Tetragonal Dy9Co2As4 from first principles

The starting structure is that of Zr9Ni2P4 (P4/mbm), with Zr replaced by Dy, Ni replaced by Co, and P replaced by As.

VASP relaxed the atoms and the lattice in PBE, with PBE PAW potentials (Co, As, Dy_3), a 520 eV cutoff, Gaussian smearing of 0.1 eV and 2×2×7 k-points along the computed cell's own vectors. The spins are collinear and spin–orbit coupling is left out, so no moment has an orbital part. An atom's moment is the part within a sphere round it, so the atoms' moments needn't add up to the cell's.

Computing times, on virtual CPUs of a shared server
Method | k-points | Work | Runs | Total CPU time
PBE (VASP) | 2×2×7 | 1 cell of 30 atoms, relaxed | 4 | 8.7 h
A total includes any relaxation, mostly from another method's geometry, and further runs for band edges, spin states, other properties or references, whose cells and meshes can differ.

The 4f electrons of Dy are frozen in the core, as in Dy³⁺, so no computed moment includes theirs. By Hund's rules the free ion has 10 μB, from spin and orbit together, and a crystal's field can lower that. The PBE formation energy is against the pure elements, each relaxed by the same method, and has no fitted corrections. In a test on known compounds, such values lay typically 0.05 eV per atom from measured enthalpies, and over 0.18 in one case of ten. It doesn't show whether the crystal is stable against other compounds.

The crystal is tetragonal, P4/mbm (No. 127), with a = 13.206 Å, c = 4.001 Å. These and the sites are of the conventional cell, and the computed one has 30 atoms.

Element | Site | Position | Spin moment in PBE, without the 4f electrons of Dy (μB)
Co | 4g | 0.2631, 0.2369, 0 | 0.00
As | 8i | 0.2252, 0.0479, 0 | 0.00
Dy | 2a | 0, 0, 0 | 0.00
Dy | 8j | 0.1179, 0.1821, 1/2 | 0.00
Dy | 4g | 0.1064, 0.3936, 0 | 0.00
Dy | 4h | 0.3765, 0.1235, 1/2 | 0.00

Net spin moment of the 30-atom cell, without the 4f electrons of Dy: PBE gives 0.00 μB
Formation energy: PBE gives −0.836 eV/atom
Volume: PBE gives 23.26 Å³ per atom

In PBE the state given has no atom with a moment of 0.1 μB or more, and no gap or one of under 0.1 eV. Its spins started with sizes of 2.5 μB on Co. The crystal was first relaxed from a start with parallel spins, and two other patterns of signs were then tried at that geometry. Both ended with much the same moments as the first. An order that wasn't tried may lie lower. The relaxation kept the symmetry of the atoms and their starting spins. Any distortions of under 0.02 Å were then averaged out.